Relaxed structures: Pt

In pure Pt, one Pt atom in 36 was replaced by Ru, Pd or Au. All runs used one cell of 36 atoms, in which the atoms and the lattice relaxed.

Pd substituting for Pt in Pt (P63/mmc), 1 in 36, relaxed in r2SCAN (VASP):
{"group": "P-6m2", "cell": {"a": 8.213, "c": 9.514}, "sites": [["Pd", "1a", 0, 0, 0], ["Pt", "1b", 0, 0, 0.5], ["Pt", "1c", "1/3", "2/3", 0], ["Pt", "1d", "1/3", "2/3", 0.5], ["Pt", "1e", "2/3", "1/3", 0], ["Pt", "1f", "2/3", "1/3", 0.5], ["Pt", "6l", 0, 0.3326, 0], ["Pt", "6m", 0.0003, 0.3335, 0.5], ["Pt", "6n", 0.222, 0.444, 0.2495], ["Pt", "6n", 0.2227, 0.1114, 0.2496], ["Pt", "6n", 0.5555, 0.1109, 0.2498]]}

Pd substituting for Pt in Pt (P63/mmc), 1 in 36, relaxed in PBE (Quantum ESPRESSO):
{"group": "P-6m2", "cell": {"a": 8.274, "c": 9.519}, "sites": [["Pd", "1a", 0, 0, 0], ["Pt", "1b", 0, 0, 0.5], ["Pt", "1c", "1/3", "2/3", 0], ["Pt", "1d", "1/3", "2/3", 0.5], ["Pt", "1e", "2/3", "1/3", 0], ["Pt", "1f", "2/3", "1/3", 0.5], ["Pt", "6l", 0.3329, 0, 0], ["Pt", "6m", 0.0003, 0.3334, 0.5], ["Pt", "6n", 0.222, 0.444, 0.2495], ["Pt", "6n", 0.2227, 0.1113, 0.2498], ["Pt", "6n", 0.5555, 0.1109, 0.2498]]}

Au substituting for Pt in Pt (P63/mmc), 1 in 36, relaxed in r2SCAN (VASP):
{"group": "P-6m2", "cell": {"a": 8.223, "c": 9.534}, "sites": [["Au", "1a", 0, 0, 0], ["Pt", "1b", 0, 0, 0.5], ["Pt", "1c", "1/3", "2/3", 0], ["Pt", "1d", "1/3", "2/3", 0.5], ["Pt", "1e", "2/3", "1/3", 0], ["Pt", "1f", "2/3", "1/3", 0.5], ["Pt", "6l", 0.0001, 0.3346, 0], ["Pt", "6m", 0.0006, 0.3337, 0.5], ["Pt", "6n", 0.222, 0.444, 0.2494], ["Pt", "6n", 0.2241, 0.112, 0.2518], ["Pt", "6n", 0.5555, 0.111, 0.25]]}

Au substituting for Pt in Pt (P63/mmc), 1 in 36, relaxed in PBE (Quantum ESPRESSO):
{"group": "P-6m2", "cell": {"a": 8.282, "c": 9.541}, "sites": [["Au", "1a", 0, 0, 0], ["Pt", "1b", 0, 0, 0.5], ["Pt", "1c", "1/3", "2/3", 0], ["Pt", "1d", "1/3", "2/3", 0.5], ["Pt", "1e", "2/3", "1/3", 0], ["Pt", "1f", "2/3", "1/3", 0.5], ["Pt", "6l", 0.0001, 0.3347, 0], ["Pt", "6m", 0.0005, 0.3337, 0.5], ["Pt", "6n", 0.222, 0.444, 0.2494], ["Pt", "6n", 0.224, 0.112, 0.2518], ["Pt", "6n", 0.5555, 0.111, 0.25]]}
